Relaxed structures: B2NAs

One point defect at a time was put into B2NAs: B vacancy; N vacancy; As-on-N antisite. The perfect cell has 32 atoms. Its lattice was held, and the atoms relaxed.

A neutral B vacancy in B2NAs (P-4m2), 32-atom cell, relaxed in PBE (VASP):
{"group": "Fmm2", "cell": {"a": 11.992, "b": 11.992, "c": 8.611}, "sites": [["As", "8d", 0.1056, 0, 0.3715], ["As", "8d", 0.1274, 0, 0.8837], ["As", "16e", 0.1255, 0.2486, 0.3732], ["B", "4a", 0, 0, 0.7245], ["B", "8b", 0.25, 0.25, 0.2218], ["B", "8c", 0, 0.2425, 0.717], ["B", "8d", 0.2422, 0, 0.2208], ["B", "16e", 0.117, 0.1298, 0.0314], ["B", "16e", 0.1236, 0.1227, 0.5297], ["N", "8c", 0, 0.1192, 0.6282], ["N", "8c", 0, 0.1537, 0.1117], ["N", "16e", 0.2487, 0.1235, 0.6266]]}

A neutral N vacancy in B2NAs (P-4m2), 32-atom cell, spin-polarized, relaxed in PBE (VASP):
{"group": "I-42m", "cell": {"a": 8.48, "c": 8.611}, "sites": [["As", "16j", 0.0002, 0.2497, 0.2399], ["B", "8i", 0.1147, 0.1147, 0.6024], ["B", "8i", 0.1631, 0.1631, 0.1049], ["B", "16j", 0.1171, 0.3729, 0.4031], ["N", "2b", 0, 0, 0.5], ["N", "4c", 0, 0.5, 0], ["N", "8i", 0.2323, 0.2323, 0.5024]]}

A neutral As-on-N antisite in B2NAs (P-4m2), 32-atom cell, relaxed in PBE (VASP):
{"group": "I-42m", "cell": {"a": 8.48, "c": 8.611}, "sites": [["As", "2a", 0, 0, 0], ["As", "16j", 0.001, 0.2543, 0.2503], ["B", "8i", 0.1182, 0.1182, 0.5996], ["B", "8i", 0.1538, 0.1538, 0.1114], ["B", "16j", 0.1194, 0.3774, 0.4047], ["N", "2b", 0, 0, 0.5], ["N", "4c", 0, 0.5, 0], ["N", "8i", 0.2377, 0.2377, 0.5042]]}
